Relaxed structures: MgLuAlO4

One point defect at a time was put into MgLuAlO4: O vacancy (next to 1 Al and 3 Mg); O vacancy (next to 1 Al); Mg-on-Al antisite. The perfect cell has 28 atoms. Its lattice was held, and the atoms relaxed.

MgLuAlO4 (R3m), relaxed in r2SCAN:
{"group": "R3m", "cell": {"a": 3.35, "c": 24.752}, "sites": [["Al", "3a", 0, 0, 0.2119], ["Lu", "3a", 0, 0, 0.9963], ["Mg", "3a", 0, 0, 0.7859], ["O", "3a", 0, 0, 0.1375], ["O", "3a", 0, 0, 0.2852], ["O", "3a", 0, 0, 0.7059], ["O", "3a", 0, 0, 0.8771]]}

MgLuAlO4 (R3m), relaxed in r2SCAN+D4:
{"group": "R3m", "cell": {"a": 3.343, "c": 24.698}, "sites": [["Al", "3a", 0, 0, 0.2118], ["Lu", "3a", 0, 0, 0.9963], ["Mg", "3a", 0, 0, 0.7859], ["O", "3a", 0, 0, 0.1374], ["O", "3a", 0, 0, 0.2852], ["O", "3a", 0, 0, 0.706], ["O", "3a", 0, 0, 0.8771]]}

A neutral O vacancy (next to 1 Al and 3 Mg) in MgLuAlO4 (R3m), 28-atom cell, relaxed in r2SCAN:
{"group": "R3m", "cell": {"a": 6.7, "c": 24.752}, "sites": [["Al", "3a", 0, 0, 0.2876], ["Al", "9b", 0.0011, 0.5005, 0.2884], ["Lu", "3a", 0, 0, 0.5035], ["Lu", "9b", 0.0002, 0.5001, 0.5033], ["Mg", "3a", 0, 0, 0.7141], ["Mg", "9b", 0.1689, 0.3378, 0.047], ["O", "3a", 0, 0, 0.2145], ["O", "3a", 0, 0, 0.623], ["O", "3a", 0, 0, 0.7941], ["O", "9b", 0.0001, 0.5001, 0.794], ["O", "9b", 0.167, 0.334, 0.5484], ["O", "9b", 0.1671, 0.3342, 0.696], ["O", "9b", 0.1677, 0.3355, 0.9569]]}

A neutral O vacancy (next to 1 Al and 3 Mg) in MgLuAlO4 (R3m), 28-atom cell, relaxed in PBEsol:
{"group": "R3m", "cell": {"a": 6.698, "c": 24.773}, "sites": [["Al", "3a", 0, 0, 0.713], ["Al", "9b", 0.1671, 0.3343, 0.0451], ["Lu", "3a", 0, 0, 0.4958], ["Lu", "9b", 0.1668, 0.3337, 0.8301], ["Mg", "3a", 0, 0, 0.2857], ["Mg", "9b", 0.0056, 0.5028, 0.286], ["O", "3a", 0, 0, 0.2057], ["O", "3a", 0, 0, 0.3774], ["O", "3a", 0, 0, 0.7861], ["O", "9b", 0.0006, 0.5003, 0.2056], ["O", "9b", 0.0011, 0.5005, 0.6373], ["O", "9b", 0.0016, 0.5008, 0.7852], ["O", "9b", 0.0029, 0.5014, 0.3765]]}

A neutral O vacancy (next to 1 Al and 3 Mg) in MgLuAlO4 (R3m), 28-atom cell, relaxed in r2SCAN+D4:
{"group": "R3m", "cell": {"a": 6.685, "c": 24.698}, "sites": [["Al", "3a", 0, 0, 0.2877], ["Al", "9b", 0.0009, 0.5005, 0.2884], ["Lu", "3a", 0, 0, 0.5037], ["Lu", "9b", 0.0002, 0.5001, 0.5032], ["Mg", "3a", 0, 0, 0.7141], ["Mg", "9b", 0.1691, 0.3382, 0.047], ["O", "3a", 0, 0, 0.2145], ["O", "3a", 0, 0, 0.623], ["O", "3a", 0, 0, 0.7939], ["O", "9b", 0.1668, 0.3335, 0.1273], ["O", "9b", 0.1671, 0.3342, 0.6961], ["O", "9b", 0.1671, 0.3342, 0.5484], ["O", "9b", 0.1677, 0.3354, 0.957]]}

A neutral O vacancy (next to 1 Al) in MgLuAlO4 (R3m), 28-atom cell, relaxed in r2SCAN:
{"group": "R3m", "cell": {"a": 6.7, "c": 24.752}, "sites": [["Al", "3a", 0, 0, 0.2843], ["Al", "9b", 0.0003, 0.5002, 0.2882], ["Lu", "3a", 0, 0, 0.5034], ["Lu", "9b", 0.0006, 0.5003, 0.5055], ["Mg", "3a", 0, 0, 0.7146], ["Mg", "9b", 0.1668, 0.3336, 0.0475], ["O", "3a", 0, 0, 0.3606], ["O", "3a", 0, 0, 0.6232], ["O", "3a", 0, 0, 0.7955], ["O", "9b", 0.0003, 0.5001, 0.3627], ["O", "9b", 0.0029, 0.5014, 0.2146], ["O", "9b", 0.0043, 0.5021, 0.7949], ["O", "9b", 0.0051, 0.5026, 0.6216]]}

A neutral O vacancy (next to 1 Al) in MgLuAlO4 (R3m), 28-atom cell, relaxed in PBEsol:
{"group": "R3m", "cell": {"a": 6.698, "c": 24.773}, "sites": [["Al", "3a", 0, 0, 0.7162], ["Al", "9b", 0.167, 0.334, 0.0453], ["Lu", "3a", 0, 0, 0.4969], ["Lu", "9b", 0.1671, 0.3343, 0.8274], ["Mg", "3a", 0, 0, 0.2851], ["Mg", "9b", 0.0002, 0.5001, 0.2856], ["O", "3a", 0, 0, 0.2039], ["O", "3a", 0, 0, 0.3769], ["O", "3a", 0, 0, 0.6395], ["O", "9b", 0.1668, 0.3335, 0.9706], ["O", "9b", 0.1686, 0.3372, 0.1191], ["O", "9b", 0.1693, 0.3386, 0.7123], ["O", "9b", 0.1693, 0.3387, 0.5379]]}

A neutral O vacancy (next to 1 Al) in MgLuAlO4 (R3m), 28-atom cell, relaxed in r2SCAN+D4:
{"group": "R3m", "cell": {"a": 6.685, "c": 24.698}, "sites": [["Al", "3a", 0, 0, 0.2842], ["Al", "9b", 0.0006, 0.5003, 0.2882], ["Lu", "3a", 0, 0, 0.503], ["Lu", "9b", 0.0005, 0.5002, 0.5056], ["Mg", "3a", 0, 0, 0.7147], ["Mg", "9b", 0.1668, 0.3336, 0.0475], ["O", "3a", 0, 0, 0.3607], ["O", "3a", 0, 0, 0.6233], ["O", "3a", 0, 0, 0.7955], ["O", "9b", 0.0002, 0.5001, 0.3628], ["O", "9b", 0.0033, 0.5017, 0.2146], ["O", "9b", 0.0046, 0.5023, 0.7948], ["O", "9b", 0.005, 0.5025, 0.6216]]}

A neutral Mg-on-Al antisite in MgLuAlO4 (R3m), 28-atom cell, spin-polarized, relaxed in r2SCAN:
{"group": "R3m", "cell": {"a": 6.7, "c": 24.752}, "sites": [["Al", "9b", 0.1684, 0.3369, 0.6215], ["Lu", "3a", 0, 0, 0.4992], ["Lu", "9b", 0.1671, 0.3343, 0.8381], ["Mg", "3a", 0, 0, 0.2887], ["Mg", "3a", 0, 0, 0.7145], ["Mg", "9b", 0.0022, 0.5011, 0.714], ["O", "3a", 0, 0, 0.2104], ["O", "3a", 0, 0, 0.3697], ["O", "3a", 0, 0, 0.6235], ["O", "3a", 0, 0, 0.7949], ["O", "9b", 0.0022, 0.5011, 0.3632], ["O", "9b", 0.0047, 0.5023, 0.794], ["O", "9b", 0.0076, 0.5038, 0.2137], ["O", "9b", 0.0215, 0.5108, 0.6223]]}

A neutral Mg-on-Al antisite in MgLuAlO4 (R3m), 28-atom cell, spin-polarized, relaxed in PBEsol:
{"group": "R3m", "cell": {"a": 6.698, "c": 24.773}, "sites": [["Al", "9b", 0.0033, 0.5017, 0.7121], ["Lu", "3a", 0, 0, 0.5015], ["Lu", "9b", 0.0012, 0.5006, 0.4948], ["Mg", "3a", 0, 0, 0.285], ["Mg", "3a", 0, 0, 0.7111], ["Mg", "9b", 0.1678, 0.3356, 0.6191], ["O", "3a", 0, 0, 0.2045], ["O", "3a", 0, 0, 0.3768], ["O", "3a", 0, 0, 0.6301], ["O", "3a", 0, 0, 0.7896], ["O", "9b", 0.1679, 0.3358, 0.9702], ["O", "9b", 0.1696, 0.3392, 0.539], ["O", "9b", 0.1712, 0.3425, 0.12], ["O", "9b", 0.1773, 0.3545, 0.7116]]}

A neutral Mg-on-Al antisite in MgLuAlO4 (R3m), 28-atom cell, spin-polarized, relaxed in r2SCAN+D4:
{"group": "R3m", "cell": {"a": 6.685, "c": 24.698}, "sites": [["Al", "9b", 0.1683, 0.3366, 0.6215], ["Lu", "3a", 0, 0, 0.4989], ["Lu", "9b", 0.1671, 0.3343, 0.8381], ["Mg", "3a", 0, 0, 0.2888], ["Mg", "3a", 0, 0, 0.7145], ["Mg", "9b", 0.0023, 0.5012, 0.714], ["O", "3a", 0, 0, 0.2105], ["O", "3a", 0, 0, 0.3698], ["O", "3a", 0, 0, 0.6235], ["O", "3a", 0, 0, 0.7949], ["O", "9b", 0.0022, 0.5011, 0.3634], ["O", "9b", 0.005, 0.5025, 0.7939], ["O", "9b", 0.008, 0.504, 0.2137], ["O", "9b", 0.0212, 0.5106, 0.6223]]}
